Relaxed structures: Zn2SSe

One point defect at a time was put into Zn2SSe: S vacancy; Zn-on-S antisite; Zn vacancy. The perfect cell has 32 atoms. Its lattice was held, and the atoms relaxed.

A neutral S vacancy in Zn2SSe (P-4m2), 32-atom cell, relaxed in PBEsol (GPAW):
31
Lattice="7.7683 0 5.4905 0 7.7683 5.4905 -7.7683 0 5.4905" pbc="T T T"
S -2.005 1.941 2.799
Zn 2.084 0.383 3.815
Zn -1.934 3.9 4.124
Se 0.127 0.037 5.396
Se 0.127 3.844 5.396
Se 3.887 0.012 5.461
Se 0.035 7.716 5.482
Se -3.89 0.109 5.61
Se -3.89 3.772 5.61
Zn 7.349 1.941 6.675
Zn -0.039 1.941 6.898
Zn 3.838 1.941 6.931
Zn -3.901 5.813 6.903
Zn 0.061 5.763 6.948
Zn 3.868 5.836 6.903
Zn -4.254 1.941 7.389
S -1.968 1.941 8.232
S 1.915 1.941 8.247
S -1.93 5.84 8.22
S -5.791 5.735 8.271
S 1.978 5.914 8.271
Zn -5.684 3.498 9.306
Zn -1.927 3.889 9.513
Zn 2.026 3.914 9.543
Zn -5.742 7.735 9.543
Zn -1.934 7.75 9.614
Se -3.882 3.869 10.952
Se 0.035 3.933 10.972
Zn 0.061 5.886 12.439
S -1.93 5.81 13.71
Zn -1.927 7.761 15.004

A neutral Zn-on-S antisite in Zn2SSe (P-4m2), 32-atom cell, spin-polarized, relaxed in PBEsol (GPAW):
{"group": "I-42m", "cell": {"a": 10.986, "c": 10.981}, "sites": [["S", "2a", 0, 0, 0], ["S", "4c", 0, 0.5, 0], ["S", "8i", 0.2386, 0.2386, 0.004], ["Se", "16j", 0.0011, 0.2489, 0.2561], ["Zn", "2b", 0, 0, 0.5], ["Zn", "8i", 0.1201, 0.1201, 0.8756], ["Zn", "8i", 0.1382, 0.1382, 0.3916], ["Zn", "16j", 0.1218, 0.3734, 0.1195]]}

A neutral Zn vacancy in Zn2SSe (P-4m2), 32-atom cell, spin-polarized, relaxed in PBEsol (GPAW):
{"group": "Fmm2", "cell": {"a": 15.537, "b": 15.537, "c": 10.981}, "sites": [["S", "8c", 0, 0.1235, 0.6212], ["S", "8c", 0, 0.1244, 0.1241], ["S", "16e", 0.2497, 0.1244, 0.6257], ["Se", "8d", 0.1126, 0, 0.382], ["Se", "8d", 0.1277, 0, 0.8739], ["Se", "16e", 0.1246, 0.2493, 0.3747], ["Zn", "4a", 0, 0, 0.0046], ["Zn", "8b", 0.25, 0.25, 0.0071], ["Zn", "8c", 0, 0.2478, 0.5107], ["Zn", "8d", 0.2434, 0, 0.5043], ["Zn", "16e", 0.1212, 0.1256, 0.7397], ["Zn", "16e", 0.1246, 0.1211, 0.2455]]}
